Crystal record: Al3B3N5P (Cm)

The starting structure is that of BN (P6_3/mmc), with 1/6 of the N replaced by P and 1/2 of the B replaced by Al in one ordered arrangement.

Method
We optimised the atoms and lattice with plane-wave PBEsol in VASP, keeping the symmetry. We then ran the hybrid HSE06@PBE (GPAW) on the result.

Computing times, on virtual CPUs of a shared server
Method | k-points | One run
PBEsol (VASP) | 10×10×10 | not given
HSE06@PBE (GPAW) | 5×5×5 | 39 min on 4 CPUs
One run is the wall time to compute the 12-atom cell from scratch, at fixed geometry with those k-points, plus any analysis of its bands, orbitals and charges, which differs between methods.

A machine-learned potential finds that this structure, once disturbed, distorts and gains at least 53 meV per atom. The formation energy's elemental references include orthorhombic P.

Structure
{"space_group": "Cm (No. 8)", "abc_angstrom": [12.637, 3.02, 7.057], "angles": [90, 112.94, 90], "sites": [["B", "2a", 0.897, 0, 0.9541], ["B", "2a", 0.221, 0, 0.7068], ["B", "2a", 0.4997, 0, 0.3306], ["N", "2a", 0.3289, 0, 0.8857], ["N", "2a", 0.4021, 0, 0.4115], ["N", "2a", 0.6835, 0, 0.1198], ["N", "2a", 0.977, 0, 0.194], ["N", "2a", 0.9739, 0, 0.8274], ["Al", "2a", 0.8316, 0, 0.2668], ["Al", "2a", 0.1051, 0, 0.0675], ["Al", "2a", 0.4208, 0, 0.6834], ["P", "2a", 0.6594, 0, 0.5523]]}

Stability
At 0 K, the machine-learned potential PET-MAD-S 1.6 finds a vibration that is very soft or unstable.

Properties
Method | Band gap (eV) | Formation energy (eV/atom) | Volume per atom (Å³) | Harmonic-mean electron mass (m_e)
PBEsol | 1.01 | −0.785 | 10.34 | 0.481
HSE06@PBE | 1.77 | n/a | n/a | n/a

In PBEsol the gap is direct; the valence edge is mainly P p and N p; the conduction edge is mainly B p and N p.